Relaxed structures: Ti2TaFe

One point defect at a time was put into Ti2TaFe: Ta-on-Fe antisite; Ti-on-Ta antisite; C interstitial. The perfect cell has 32 atoms. Its lattice was held, and the atoms relaxed.

Ti2TaFe (P4/mmm), relaxed in r2SCAN+rVV10:
{"group": "P4/mmm", "cell": {"a": 2.964, "c": 6.836}, "sites": [["Fe", "1d", 0.5, 0.5, 0.5], ["Ta", "1c", 0.5, 0.5, 0], ["Ti", "2g", 0, 0, 0.2879]]}

A neutral Ta-on-Fe antisite in Ti2TaFe (P4/mmm), 32-atom cell, relaxed in r2SCAN:
{"group": "I4/mmm", "cell": {"a": 8.403, "c": 13.725}, "sites": [["Fe", "2b", 0, 0, 0.5], ["Fe", "4c", 0, 0.5, 0], ["Fe", "8h", 0.2455, 0.2455, 0.5], ["Ta", "2a", 0, 0, 0], ["Ta", "4d", 0, 0.5, 0.25], ["Ta", "4e", 0, 0, 0.2479], ["Ta", "8f", 0.25, 0.25, 0.25], ["Ti", "16n", 0, 0.2476, 0.3942], ["Ti", "16n", 0, 0.2582, 0.1075]]}

A neutral Ta-on-Fe antisite in Ti2TaFe (P4/mmm), 32-atom cell, relaxed in PBEsol:
{"group": "I4/mmm", "cell": {"a": 8.368, "c": 13.468}, "sites": [["Fe", "2b", 0, 0, 0.5], ["Fe", "4c", 0, 0.5, 0], ["Fe", "8h", 0.2456, 0.2456, 0.5], ["Ta", "2a", 0, 0, 0], ["Ta", "4d", 0, 0.5, 0.25], ["Ta", "4e", 0, 0, 0.2477], ["Ta", "8f", 0.25, 0.25, 0.25], ["Ti", "16n", 0, 0.2475, 0.3932], ["Ti", "16n", 0, 0.2586, 0.1087]]}

A neutral Ta-on-Fe antisite in Ti2TaFe (P4/mmm), 32-atom cell, relaxed in r2SCAN+rVV10:
{"group": "I4/mmm", "cell": {"a": 8.383, "c": 13.673}, "sites": [["Fe", "2b", 0, 0, 0.5], ["Fe", "4c", 0, 0.5, 0], ["Fe", "8h", 0.2455, 0.2455, 0.5], ["Ta", "2a", 0, 0, 0], ["Ta", "4d", 0, 0.5, 0.25], ["Ta", "4e", 0, 0, 0.2479], ["Ta", "8f", 0.25, 0.25, 0.25], ["Ti", "16n", 0, 0.2476, 0.3941], ["Ti", "16n", 0, 0.2582, 0.1076]]}

A neutral Ti-on-Ta antisite in Ti2TaFe (P4/mmm), 32-atom cell, relaxed in r2SCAN:
{"group": "I4/mmm", "cell": {"a": 8.403, "c": 13.725}, "sites": [["Fe", "4d", 0, 0.5, 0.25], ["Fe", "4e", 0, 0, 0.2504], ["Fe", "8f", 0.25, 0.25, 0.25], ["Ta", "2b", 0, 0, 0.5], ["Ta", "4c", 0, 0.5, 0], ["Ta", "8h", 0.2495, 0.2495, 0], ["Ti", "2a", 0, 0, 0], ["Ti", "16n", 0, 0.2488, 0.1431], ["Ti", "16n", 0, 0.2504, 0.3553]]}

A neutral Ti-on-Ta antisite in Ti2TaFe (P4/mmm), 32-atom cell, relaxed in PBEsol:
{"group": "I4/mmm", "cell": {"a": 8.368, "c": 13.468}, "sites": [["Fe", "4d", 0, 0.5, 0.25], ["Fe", "4e", 0, 0, 0.2506], ["Fe", "8f", 0.25, 0.25, 0.25], ["Ta", "2b", 0, 0, 0.5], ["Ta", "4c", 0, 0.5, 0], ["Ta", "8h", 0.249, 0.249, 0], ["Ti", "2a", 0, 0, 0], ["Ti", "16n", 0, 0.2489, 0.1424], ["Ti", "16n", 0, 0.2502, 0.3566]]}

A neutral Ti-on-Ta antisite in Ti2TaFe (P4/mmm), 32-atom cell, relaxed in r2SCAN+rVV10:
{"group": "I4/mmm", "cell": {"a": 8.383, "c": 13.673}, "sites": [["Fe", "4d", 0, 0.5, 0.25], ["Fe", "4e", 0, 0, 0.2504], ["Fe", "8f", 0.25, 0.25, 0.25], ["Ta", "2b", 0, 0, 0.5], ["Ta", "4c", 0, 0.5, 0], ["Ta", "8h", 0.2495, 0.2495, 0], ["Ti", "2a", 0, 0, 0], ["Ti", "16n", 0, 0.2488, 0.143], ["Ti", "16n", 0, 0.2504, 0.3555]]}

A neutral C interstitial in Ti2TaFe (P4/mmm), 32-atom cell, relaxed in r2SCAN:
{"group": "I4/mmm", "cell": {"a": 8.403, "c": 13.725}, "sites": [["C", "2a", 0, 0, 0], ["Fe", "16n", 0, 0.251, 0.2506], ["Ta", "8i", 0, 0.256, 0], ["Ta", "8j", 0, 0.2492, 0.5], ["Ti", "4e", 0, 0, 0.1505], ["Ti", "4e", 0, 0, 0.3577], ["Ti", "8g", 0, 0.5, 0.1439], ["Ti", "16m", 0.2472, 0.2472, 0.3553]]}

A neutral C interstitial in Ti2TaFe (P4/mmm), 32-atom cell, relaxed in PBEsol:
{"group": "I4/mmm", "cell": {"a": 8.368, "c": 13.468}, "sites": [["C", "2a", 0, 0, 0], ["Fe", "16n", 0, 0.2516, 0.2512], ["Ta", "8i", 0, 0.255, 0], ["Ta", "8j", 0, 0.2491, 0.5], ["Ti", "4e", 0, 0, 0.1514], ["Ti", "4e", 0, 0, 0.3587], ["Ti", "8g", 0, 0.5, 0.1432], ["Ti", "16m", 0.2477, 0.2477, 0.3565]]}

A neutral C interstitial in Ti2TaFe (P4/mmm), 32-atom cell, relaxed in r2SCAN+rVV10:
{"group": "I4/mmm", "cell": {"a": 8.383, "c": 13.673}, "sites": [["C", "2a", 0, 0, 0], ["Fe", "16n", 0, 0.251, 0.2506], ["Ta", "8i", 0, 0.2561, 0], ["Ta", "8j", 0, 0.2492, 0.5], ["Ti", "4e", 0, 0, 0.1506], ["Ti", "4e", 0, 0, 0.3578], ["Ti", "8g", 0, 0.5, 0.1438], ["Ti", "16m", 0.2473, 0.2473, 0.3554]]}
